Trigonal Sr3TeO6 from first principles

Sr3TeO6 was built from Ni3TeO6 (R3) by replacing Ni by Co, then replacing Co by Sr.

We optimised the atoms and lattice with plane-wave PBEsol, keeping the symmetry. We then ran the hybrid HSE06 on the result. For comparison we relaxed it with the machine-learned potential CHGNet 0.3.0 and r2SCAN.

Computing times, on virtual CPUs of a shared Intel Xeon (Granite Rapids) server
Method | k-points | One run
PBEsol | 7×7×7 | 25 s on 1 CPU
r2SCAN | 7×7×7 | 64 s on 1 CPU
HSE06 | 4×4×4 | 2.2 min on 2 CPUs
CHGNet 0.3.0 | n/a | under 1 s on 1 CPU
One run is the wall time to compute the 10-atom cell from scratch, at fixed geometry with those k-points, plus any analysis of its bands, orbitals and charges, which differs between methods.

An atom moved by 0.9 Å as the cell relaxed, so its bonds may not be those that it was built with. Spin-orbit coupling is left out of the properties listed below, though the crystal holds Te.

{"space_group": "R-3 (No. 148, hexagonal axes)", "abc_angstrom": [6.03, 6.03, 14.156], "angles": [90, 90, 120], "sites": [["O", "18f", 0.1009, 0.383, 0.0867], ["Sr", "6c", 0, 0, 0.2628], ["Sr", "3a", 0, 0, 0], ["Te", "3b", 0, 0, 0.5]]}

Sr has 6 O at 2.41 to 2.73 Å; Te has 6 O at 1.94 Å.

Band gap (eV): PBEsol gives 3.29, HSE06 gives 5.11, r2SCAN gives 4.11
Formation energy (eV/atom): PBEsol gives −2.399, r2SCAN gives −2.541
Volume per atom (Å³): PBEsol gives 14.86, CHGNet 0.3.0 gives 15.51, r2SCAN gives 15.00
Bulk modulus (GPa): PBEsol gives 102, CHGNet 0.3.0 gives 95
Harmonic-mean electron mass (m_e): PBEsol gives 0.450, r2SCAN gives 0.456
Harmonic-mean hole mass (m_e): PBEsol gives 1.99, r2SCAN gives 2.10
Shear modulus (GPa): PBEsol gives 42, CHGNet 0.3.0 gives 37

In PBEsol the gap is indirect; the valence edge is mainly O p; the conduction edge is mainly O p, Te s and O s.

At 0 K, PBEsol finds no imaginary vibration at the zone centre.